Crystal record: Pt3AgCd2 (P4/mmm)

This crystal was derived from Pt3AgZn2 (P4/mmm) by replacing Zn by Cd.

Method
r2SCAN: meta-GGA DFT (VASP), gave the structure
PBEsol: plane-wave DFT (VASP), relaxed for itself
PET-OMAD-S: machine-learned potential, relaxed for itself
GAM: plane-wave DFT (VASP), relaxed for itself

Computing times, on virtual CPUs of a shared Intel Xeon server
Method | k-points | One run
r2SCAN (VASP) | 13×13×4 | not given
PBEsol (VASP) | 13×13×4 | not given
GAM (VASP) | 13×13×4 | not given
MS2 (GPAW) | 13×13×4 | 76 s on 8 CPUs
PET-OMAD-S | n/a | under 1 s on 1 CPU
One run is the wall time to compute the 6-atom cell from scratch, at fixed geometry with those k-points, plus any analysis of its bands, orbitals and charges, which differs between methods.

Optical values are for the mean permittivity over polarisations, from direct transitions, broadened by 0.1 eV or more, and lack excitons, local fields and phonons. They have a k-mesh of their own (24×24×8), which can leave them a few per cent off. Free electrons have Gaussian fillings of 0.2 eV here, and an assumed damping of 0.1 eV. In tests on known metals, the reflectance of orange or red light was typically 5 points off, but up to 30 in coloured ones such as copper and gold. In tests on known crystals, the index and extinction at 193 nm were typically 0.1 off, and at times 0.6. GAM is a nonseparable gradient functional of the Minnesota family, made for molecules, including those with transition metals. The density of states is a broadened average over interpolated bands, and can be 20% or more from the value at the Fermi level itself.

Properties
Property | r2SCAN | PBEsol | PET-OMAD-S | GAM
Formation energy (eV/atom) | −0.244 | −0.184 | −0.186 | −0.212
Volume per atom (Å³) | 16.80 | 16.36 | 16.31 | 17.85
Reflectance at 589 nm (%) | 56.8 | 57.0 | n/a | 59.3
Refractive index at 589 nm | 2.42 | 2.63 | n/a | 2.24
Extinction coefficient at 193 nm | 1.65 | 1.66 | n/a | 1.52
Bulk modulus (GPa) | n/a | 177 | 165 | n/a
Density of states at E_F (states/eV per atom) | 0.31 | 0.33 | n/a | 0.34
Shear modulus (GPa) | n/a | 56 | 49 | n/a
Debye temperature from elasticity (K) | n/a | 250 | 235 | n/a
Highest phonon at Γ (cm⁻¹) | n/a | 186 | 186 | n/a

It has no band gap in r2SCAN.

Stability
At 0 K, PBEsol finds no imaginary vibration at the zone centre.

Structure
The crystal is tetragonal (P4/mmm). Its primitive cell in JSON:
{"lattice_angstrom": [[2.9242, 0.0, 0.0], [0.0, 2.9242, 0.0], [0.0, 0.0, 11.7915]], "species": ["Cd", "Cd", "Ag", "Pt", "Pt", "Pt"], "fractional": [[0.5, 0.5, 0.1689], [0.5, 0.5, 0.8311], [0.5, 0.5, 0.5], [0.0, 0.0, 0.0], [0.0, 0.0, 0.3338], [0.0, 0.0, 0.6662]]}